Relaxed structures: Sn3GeO5

One point defect at a time was put into Sn3GeO5: O vacancy (site 4 of 5); Sn vacancy (site 2 of 3). The perfect cell has 36 atoms. Its lattice was held, and the atoms relaxed.

Sn3GeO5 (P21), relaxed in HSE06:
{"group": "P2_1", "cell": {"a": 5.43, "b": 10.122, "c": 5.521, "beta": 93.29}, "sites": [["Ge", "2a", 0.4485, 0.0255, 0.5628], ["O", "2a", 0.1739, 0.6692, 0.8549], ["O", "2a", 0.2477, 0.5792, 0.3588], ["O", "2a", 0.2766, 0.0887, 0.801], ["O", "2a", 0.3211, 0.094, 0.2902], ["O", "2a", 0.4217, 0.8526, 0.5611], ["Sn", "2a", 0.0044, 0.5035, 0.9954], ["Sn", "2a", 0.0677, 0.7475, 0.5062], ["Sn", "2a", 0.4692, 0.2454, 0.0611]]}

Sn3GeO5 (P21), relaxed in PBEsol:
{"group": "P2_1", "cell": {"a": 5.344, "b": 9.931, "c": 5.477, "beta": 93.74}, "sites": [["Ge", "2a", 0.4589, 0.0245, 0.5565], ["O", "2a", 0.1685, 0.6694, 0.8624], ["O", "2a", 0.2256, 0.5725, 0.366], ["O", "2a", 0.2882, 0.093, 0.7984], ["O", "2a", 0.3167, 0.0982, 0.2865], ["O", "2a", 0.4241, 0.8478, 0.5525], ["Sn", "2a", 0.0034, 0.9985, 0.0024], ["Sn", "2a", 0.0435, 0.748, 0.5086], ["Sn", "2a", 0.4745, 0.2538, 0.0535]]}

Sn3GeO5 (P21), relaxed in r2SCAN:
{"group": "P2_1", "cell": {"a": 5.392, "b": 10.032, "c": 5.497, "beta": 93.48}, "sites": [["Ge", "2a", 0.4534, 0.025, 0.5594], ["O", "2a", 0.1712, 0.6687, 0.8573], ["O", "2a", 0.2389, 0.5776, 0.3613], ["O", "2a", 0.2816, 0.0901, 0.7989], ["O", "2a", 0.3213, 0.0952, 0.2869], ["O", "2a", 0.4236, 0.8505, 0.5584], ["Sn", "2a", 0.0001, 0.0013, 0.0041], ["Sn", "2a", 0.0593, 0.7487, 0.5074], ["Sn", "2a", 0.4723, 0.2486, 0.0554]]}

A neutral O vacancy (site 4 of 5) in Sn3GeO5 (P21), 36-atom cell, relaxed in HSE06:
35
Lattice="-5.1083 0 -5.5166 5.7512 0 -5.5071 0 -10.1216 0" pbc="T T T"
O 1.969 -9.29 -9.072
Ge -1.861 -9.851 -8.602
O -1.704 -1.476 -8.504
Sn 0.089 -2.577 -8.398
Sn 0.924 -7.578 -8.344
Ge 2.857 -4.723 -8.081
O -2.597 -6.565 -7.882
O 2.797 -6.525 -7.843
Ge -2.537 -4.808 -7.85
O -0.902 -4.235 -7.464
O -1.342 -9.16 -7.053
O 4.104 -9.134 -7.059
O -3.525 -4.28 -6.471
O 1.948 -4.208 -6.54
O -4.134 -8.398 -6.369
O 1.267 -8.367 -6.385
Sn 3.141 -7.564 -5.875
Sn -2.261 -7.613 -5.825
Sn 5.469 -5.115 -5.761
Sn 0.28 -10.062 -5.692
Sn 0.198 -5.001 -5.578
Sn 2.767 -2.667 -5.209
Sn -2.764 -2.742 -4.824
O 4.673 -3.469 -4.736
O -0.722 -3.307 -4.717
O -1.128 -9.216 -4.366
O 4.315 -9.211 -4.334
O 1.908 -4.093 -3.794
O 1.641 -9.321 -3.554
Ge -2.185 -9.834 -3.087
O -2.014 -1.458 -3.009
Sn 0.608 -7.629 -2.807
Sn -0.099 -2.559 -2.813
O -1.193 -4.251 -1.976
Sn -0.042 -10.065 -0.133

A neutral O vacancy (site 4 of 5) in Sn3GeO5 (P21), 36-atom cell, relaxed in PBEsol:
35
Lattice="-5.0051 0 -5.4488 5.6836 0 -5.4843 0 -9.9305 0" pbc="T T T"
O 1.785 -9.215 -8.924
O -1.69 -1.502 -8.434
Sn 0.207 -2.504 -8.287
Sn 0.797 -7.418 -8.199
Ge 2.883 -4.631 -8.11
O 2.757 -6.44 -7.882
Ge -2.407 -4.734 -7.841
O -0.747 -4.226 -7.451
O 4.119 -8.882 -7.057
O -1.248 -8.958 -7.026
O 2.002 -4.075 -6.548
O -3.374 -4.161 -6.444
O -4.042 -8.22 -6.207
O 1.272 -8.185 -6.23
Sn -2.15 -7.41 -5.759
Sn 3.149 -7.348 -5.805
Sn 5.482 -5.069 -5.701
Sn 0.34 -9.927 -5.539
Sn 0.346 -4.926 -5.451
Sn 2.846 -2.501 -5.266
Sn -2.656 -2.643 -4.838
O 4.719 -3.366 -4.748
O -0.612 -3.183 -4.711
O -1.254 -9.058 -4.379
O 4.08 -8.999 -4.401
O 1.901 -3.965 -3.839
O 1.438 -9.245 -3.471
Ge 3.113 -9.678 -3.066
Ge -2.235 -9.672 -3.017
O -2.011 -1.483 -2.865
Sn 0.436 -7.485 -2.714
Sn 0.011 -2.499 -2.75
O 2.461 -6.493 -2.462
O -1.073 -4.251 -2.005
Sn -0.018 -9.915 -0.032

A neutral O vacancy (site 4 of 5) in Sn3GeO5 (P21), 36-atom cell, relaxed in r2SCAN:
35
Lattice="-5.0634 0 -5.4829 5.7209 0 -5.4922 0 -10.0316 0" pbc="T T T"
O 1.87 -9.254 -8.987
O -1.715 -1.489 -8.465
Sn 0.13 -2.539 -8.341
Sn 0.874 -7.495 -8.246
Ge 2.872 -4.683 -8.103
O 2.779 -6.486 -7.851
Ge -2.476 -4.776 -7.857
O -0.839 -4.223 -7.458
O 4.107 -9.016 -7.052
O -1.307 -9.065 -7.037
O 1.982 -4.144 -6.552
O -3.458 -4.23 -6.473
O -4.086 -8.313 -6.275
O 1.279 -8.293 -6.295
Sn -2.198 -7.519 -5.783
Sn 3.158 -7.478 -5.816
Sn 5.47 -5.089 -5.738
Sn 0.308 -9.997 -5.595
Sn 0.297 -4.969 -5.504
Sn 2.81 -2.587 -5.248
Sn -2.693 -2.704 -4.872
O 4.695 -3.418 -4.742
O -0.657 -3.259 -4.712
O -1.213 -9.137 -4.376
O 4.175 -9.123 -4.374
O 1.917 -4.044 -3.837
O 1.532 -9.278 -3.504
Ge 3.169 -9.773 -3.068
Ge -2.218 -9.756 -3.048
O -2.011 -1.465 -2.955
Sn -0.062 -2.515 -2.784
Sn 0.531 -7.551 -2.741
O 2.484 -6.533 -2.416
O -1.144 -4.238 -1.991
Sn -0.015 -9.991 -0.061

A neutral Sn vacancy (site 2 of 3) in Sn3GeO5 (P21), 36-atom cell, relaxed in HSE06:
35
Lattice="-5.1083 0 -5.5166 5.7512 0 -5.5071 0 -10.1216 0" pbc="T T T"
O 1.699 -9.674 -9.115
O -1.431 -1.192 -8.799
Sn 0.236 -2.56 -8.302
Ge -2.513 -4.805 -7.86
Ge 3.026 -4.806 -7.7
O 3.208 -6.527 -7.388
O -0.884 -4.265 -7.411
O 3.925 -9.316 -7.337
O -1.267 -8.976 -7.231
O -3.509 -4.355 -6.461
O 1.962 -4.173 -6.457
O -4.094 -8.328 -6.336
Sn 2.93 -8.06 -6.222
Sn 0.105 -10.026 -5.909
O 1.057 -8.197 -5.926
Sn -2.206 -7.534 -5.899
Sn -4.967 -9.996 -5.47
Sn 5.584 -5.073 -5.515
Sn 0.227 -5.032 -5.538
Sn 2.876 -2.488 -5.092
Sn -2.621 -2.752 -5.03
O 4 -8.76 -4.651
O -0.642 -3.339 -4.688
O 4.78 -3.332 -4.665
O -1.441 -9.365 -4.632
O -3.334 -4.34 -3.756
O 2.002 -3.932 -3.733
O 1.537 -9.385 -3.427
Ge -2.393 -10.058 -3.32
Ge 3.236 -9.619 -3.228
O -2.06 -1.644 -3.11
Sn 0.554 -7.653 -2.824
Sn -0.078 -2.517 -2.799
O 2.451 -6.548 -2.512
O -1.1 -4.184 -1.864

A neutral Sn vacancy (site 2 of 3) in Sn3GeO5 (P21), 36-atom cell, relaxed in PBEsol:
35
Lattice="-5.0051 0 -5.4488 5.6836 0 -5.4843 0 -9.9305 0" pbc="T T T"
O 1.634 -9.467 -8.967
O -1.428 -1.241 -8.686
Sn 0.346 -2.494 -8.204
Ge -2.409 -4.737 -7.838
Ge 3.032 -4.733 -7.747
O 3.142 -6.494 -7.606
O -0.755 -4.245 -7.406
O 3.896 -9.188 -7.155
O -1.251 -8.851 -7.071
O -3.382 -4.248 -6.416
O 2.03 -4.157 -6.411
O -4.077 -8.173 -6.262
Sn 2.94 -7.791 -6.124
O 1.043 -7.912 -5.807
Sn -2.188 -7.372 -5.806
Sn 0.21 -9.834 -5.719
Sn 5.573 -5.004 -5.458
Sn -4.938 -9.854 -5.388
Sn 0.271 -4.973 -5.449
Sn -2.548 -2.588 -5.071
Sn 2.887 -2.387 -5.14
O -0.574 -3.193 -4.72
O 4.784 -3.231 -4.687
O -1.376 -9.124 -4.469
O 3.989 -8.581 -4.547
O -3.354 -4.197 -3.789
O 1.938 -3.847 -3.762
O 1.439 -9.284 -3.426
Ge -2.385 -9.863 -3.2
Ge 3.159 -9.459 -3.16
O -2.067 -1.662 -3.042
Sn 0.451 -7.498 -2.841
Sn 0.009 -2.448 -2.78
O 2.429 -6.485 -2.554
O -0.996 -4.175 -1.933

A neutral Sn vacancy (site 2 of 3) in Sn3GeO5 (P21), 36-atom cell, relaxed in r2SCAN:
35
Lattice="-5.0634 0 -5.4829 5.7209 0 -5.4922 0 -10.0316 0" pbc="T T T"
O 1.683 -9.536 -9.023
O -1.448 -1.22 -8.73
Sn 0.272 -2.526 -8.25
Ge -2.468 -4.777 -7.852
Ge 3.018 -4.764 -7.729
O 3.131 -6.505 -7.499
O -0.837 -4.24 -7.397
O 3.934 -9.249 -7.25
O -1.26 -8.917 -7.15
O -3.467 -4.322 -6.45
O 1.987 -4.144 -6.448
O -4.076 -8.255 -6.284
Sn 2.934 -7.939 -6.176
O 1.053 -8.099 -5.873
Sn 0.138 -9.952 -5.823
Sn -2.187 -7.461 -5.83
Sn 0.268 -5.01 -5.498
Sn 5.572 -5.043 -5.482
Sn -4.952 -9.915 -5.402
Sn -2.571 -2.683 -5.073
Sn 2.886 -2.438 -5.115
O -0.608 -3.301 -4.687
O 4.781 -3.288 -4.67
O -1.415 -9.248 -4.558
O 3.995 -8.689 -4.595
O -3.342 -4.263 -3.786
O 1.988 -3.899 -3.757
O 1.493 -9.326 -3.408
Ge -2.383 -9.957 -3.259
Ge 3.196 -9.548 -3.185
O -2.063 -1.644 -3.1
Sn 0.521 -7.575 -2.809
Sn -0.049 -2.487 -2.788
O 2.455 -6.522 -2.535
O -1.067 -4.176 -1.892
